Relaxed structures: TlCdBiCl6

In TlCdBiCl6, every Tl atom was replaced by K, In or Cs. Each began in the structure of TlCdBiCl6, and the atoms and the lattice relaxed within its symmetry.

TlCdBiCl6 (P312), relaxed in r2SCAN+SOC:
{"group": "P312", "cell": {"a": 6.977, "c": 6.876}, "sites": [["Bi", "1f", "2/3", "1/3", 0.5], ["Cd", "1d", "1/3", "2/3", 0.5], ["Cl", "6l", 0.0097, 0.3746, 0.2771], ["Tl", "1a", 0, 0, 0]]}

TlCdBiCl6 (P312), relaxed in HSE06:
{"group": "P312", "cell": {"a": 7.007, "c": 7.078}, "sites": [["Bi", "1f", "2/3", "1/3", 0.5], ["Cd", "1d", "1/3", "2/3", 0.5], ["Cl", "6l", 0.0077, 0.3743, 0.2852], ["Tl", "1a", 0, 0, 0]]}

KCdBiCl6 (P312), relaxed in r2SCAN+SOC:
{"group": "P312", "cell": {"a": 6.963, "c": 6.757}, "sites": [["Bi", "1f", "2/3", "1/3", 0.5], ["Cd", "1d", "1/3", "2/3", 0.5], ["Cl", "6l", 0.0097, 0.3721, 0.2742], ["K", "1a", 0, 0, 0]]}

InCdBiCl6 (P312), relaxed in PBEsol:
{"group": "P312", "cell": {"a": 6.895, "c": 6.758}, "sites": [["Bi", "1f", "2/3", "1/3", 0.5], ["Cd", "1d", "1/3", "2/3", 0.5], ["Cl", "6l", 0.0102, 0.371, 0.2747], ["In", "1a", 0, 0, 0]]}

InCdBiCl6 (P312), relaxed in r2SCAN+SOC:
{"group": "P312", "cell": {"a": 6.963, "c": 6.841}, "sites": [["Bi", "1f", "2/3", "1/3", 0.5], ["Cd", "1d", "1/3", "2/3", 0.5], ["Cl", "6l", 0.0097, 0.3723, 0.2761], ["In", "1a", 0, 0, 0]]}

CsCdBiCl6 (P312), relaxed in PBEsol:
{"group": "P312", "cell": {"a": 6.954, "c": 7.586}, "sites": [["Bi", "1f", "2/3", "1/3", 0.5], ["Cd", "1d", "1/3", "2/3", 0.5], ["Cl", "6l", 0.01, 0.3809, 0.2978], ["Cs", "1a", 0, 0, 0]]}

CsCdBiCl6 (P312), relaxed in r2SCAN+SOC:
{"group": "P312", "cell": {"a": 6.997, "c": 7.736}, "sites": [["Bi", "1f", "2/3", "1/3", 0.5], ["Cd", "1d", "1/3", "2/3", 0.5], ["Cl", "6l", 0.0095, 0.3789, 0.3008], ["Cs", "1a", 0, 0, 0]]}

CsCdBiCl6 (P312), relaxed in HSE06:
{"group": "P312", "cell": {"a": 7.048, "c": 7.722}, "sites": [["Bi", "1f", "2/3", "1/3", 0.5], ["Cd", "1d", "1/3", "2/3", 0.5], ["Cl", "6l", 0.0076, 0.3815, 0.3015], ["Cs", "1a", 0, 0, 0]]}

CsCdBiCl6 (P312), held on the lattice of TlCdBiCl6, relaxed in r2SCAN:
{"group": "P312", "cell": {"a": 6.976, "c": 6.905}, "sites": [["Bi", "1f", "2/3", "1/3", 0.5], ["Cd", "1d", "1/3", "2/3", 0.5], ["Cl", "6l", 0.0094, 0.3997, 0.2707], ["Cs", "1a", 0, 0, 0]]}

CsCdBiCl6 (P312), held on the lattice of TlCdBiCl6, relaxed in PBEsol:
{"group": "P312", "cell": {"a": 6.914, "c": 6.818}, "sites": [["Bi", "1f", "2/3", "1/3", 0.5], ["Cd", "1d", "1/3", "2/3", 0.5], ["Cl", "6l", 0.0105, 0.4003, 0.2683], ["Cs", "1a", 0, 0, 0]]}

CsCdBiCl6 (P312), held on the lattice of TlCdBiCl6, relaxed in r2SCAN+SOC:
{"group": "P312", "cell": {"a": 6.977, "c": 6.877}, "sites": [["Bi", "1f", "2/3", "1/3", 0.5], ["Cd", "1d", "1/3", "2/3", 0.5], ["Cl", "6l", 0.0098, 0.4012, 0.269], ["Cs", "1a", 0, 0, 0]]}

CsCdBiCl6 (P312), held on the lattice of TlCdBiCl6, relaxed in HSE06:
{"group": "P312", "cell": {"a": 7.007, "c": 7.079}, "sites": [["Bi", "1f", "2/3", "1/3", 0.5], ["Cd", "1d", "1/3", "2/3", 0.5], ["Cl", "6l", 0.0082, 0.3924, 0.2803], ["Cs", "1a", 0, 0, 0]]}
